Relaxed structures: Al3Ga2P3As2

In Al3Ga2P3As2, every P atom was replaced by N or Sb. Each began in the structure of Al3Ga2P3As2, and the atoms and the lattice relaxed within its symmetry.

Al3Ga2P3As2 (R3m), relaxed in LAK (VASP):
{"group": "R3m", "cell": {"a": 3.96, "c": 48.505}, "sites": [["Al", "3a", 0, 0, 0.0007], ["Al", "3a", 0, 0, 0.2], ["Al", "3a", 0, 0, 0.7977], ["As", "3a", 0, 0, 0.2509], ["As", "3a", 0, 0, 0.8489], ["Ga", "3a", 0, 0, 0.3992], ["Ga", "3a", 0, 0, 0.6024], ["P", "3a", 0, 0, 0.0497], ["P", "3a", 0, 0, 0.4488], ["P", "3a", 0, 0, 0.6518]]}

Al3Ga2P3As2 (R3m), relaxed in LDA (CP2K):
{"group": "R3m", "cell": {"a": 3.89, "c": 47.655}, "sites": [["Al", "3a", 0, 0, 0.0007], ["Al", "3a", 0, 0, 0.2], ["Al", "3a", 0, 0, 0.7976], ["As", "3a", 0, 0, 0.251], ["As", "3a", 0, 0, 0.8488], ["Ga", "3a", 0, 0, 0.3992], ["Ga", "3a", 0, 0, 0.6024], ["P", "3a", 0, 0, 0.05], ["P", "3a", 0, 0, 0.4486], ["P", "3a", 0, 0, 0.6517]]}

Al3Ga2N3As2 (Cm), relaxed in LDA (CP2K):
{"group": "Cm", "cell": {"a": 5.383, "b": 3.134, "c": 16.853, "beta": 90.21}, "sites": [["Al", "2a", 0.2744, 0, 0.3448], ["Al", "2a", 0.4415, 0.5, 0.0432], ["Al", "2a", 0.4421, 0.5, 0.5974], ["As", "2a", 0.1081, 0.5, 0.704], ["As", "2a", 0.2766, 0, 0.4922], ["Ga", "2a", 0.1077, 0.5, 0.1941], ["Ga", "2a", 0.2742, 0, 0.8913], ["N", "2a", 0.1082, 0.5, 0.3131], ["N", "2a", 0.2755, 0, 0.0128], ["N", "2a", 0.4417, 0.5, 0.1571]]}

Al3Ga2Sb3As2 (R3m), relaxed in LAK (VASP):
{"group": "R3m", "cell": {"a": 4.289, "c": 52.455}, "sites": [["Al", "3a", 0, 0, 0.0015], ["Al", "3a", 0, 0, 0.1952], ["Al", "3a", 0, 0, 0.8], ["As", "3a", 0, 0, 0.1476], ["As", "3a", 0, 0, 0.7526], ["Ga", "3a", 0, 0, 0.4044], ["Ga", "3a", 0, 0, 0.5986], ["Sb", "3a", 0, 0, 0.353], ["Sb", "3a", 0, 0, 0.5471], ["Sb", "3a", 0, 0, 0.9501]]}

Al3Ga2Sb3As2 (R3m), relaxed in LDA (CP2K):
{"group": "R3m", "cell": {"a": 4.181, "c": 51.102}, "sites": [["Al", "3a", 0, 0, 0.0015], ["Al", "3a", 0, 0, 0.1954], ["Al", "3a", 0, 0, 0.8], ["As", "3a", 0, 0, 0.1475], ["As", "3a", 0, 0, 0.7522], ["Ga", "3a", 0, 0, 0.4046], ["Ga", "3a", 0, 0, 0.5984], ["Sb", "3a", 0, 0, 0.3532], ["Sb", "3a", 0, 0, 0.5473], ["Sb", "3a", 0, 0, 0.9499]]}
